Relaxed structures: HgZnS2

Biaxial strain was applied to HgZnS2 in the (11-20) plane. Positive strain is tensile. Indices refer to the conventional cell of the ordered crystal (R3m). The atoms and the rest of the lattice relaxed, so that the only stress is the imposed one.

HgZnS2 (R3m), -0.8% biaxial strain in the (11-20) plane, relaxed in PBEsol (VASP):
{"group": "Cm", "cell": {"a": 6.797, "b": 3.988, "c": 6.885, "beta": 109.21}, "sites": [["Hg", "2a", 0.4935, 0, 0.4905], ["S", "2a", 0.3709, 0, 0.1056], ["S", "2a", 0.3837, 0.5, 0.6502], ["Zn", "2a", 0.002, 0, 0.0037]]}

HgZnS2 (R3m), -1.6% biaxial strain in the (11-20) plane, relaxed in PBEsol (VASP):
{"group": "Cm", "cell": {"a": 6.743, "b": 4.022, "c": 6.83, "beta": 109.21}, "sites": [["Hg", "2a", 0.4897, 0, 0.4914], ["S", "2a", 0.3735, 0, 0.1045], ["S", "2a", 0.3832, 0.5, 0.6494], ["Zn", "2a", 0.0037, 0, 0.0048]]}

HgZnS2 (R3m), -2.4% biaxial strain in the (11-20) plane, relaxed in PBEsol (VASP):
{"group": "Cm", "cell": {"a": 6.688, "b": 4.056, "c": 6.774, "beta": 109.21}, "sites": [["Hg", "2a", 0.4847, 0, 0.4924], ["S", "2a", 0.3771, 0, 0.1034], ["S", "2a", 0.3821, 0.5, 0.6484], ["Zn", "2a", 0.0062, 0, 0.0058]]}

HgZnS2 (R3m), -2.4% biaxial strain in the (11-20) plane, other dimensions held, relaxed in PBEsol (VASP):
{"group": "Cm", "cell": {"a": 6.688, "b": 3.956, "c": 6.774, "beta": 109.21}, "sites": [["Hg", "2a", 0.4889, 0, 0.4897], ["S", "2a", 0.3738, 0, 0.1039], ["S", "2a", 0.3823, 0.5, 0.6507], ["Zn", "2a", 0.005, 0, 0.0058]]}
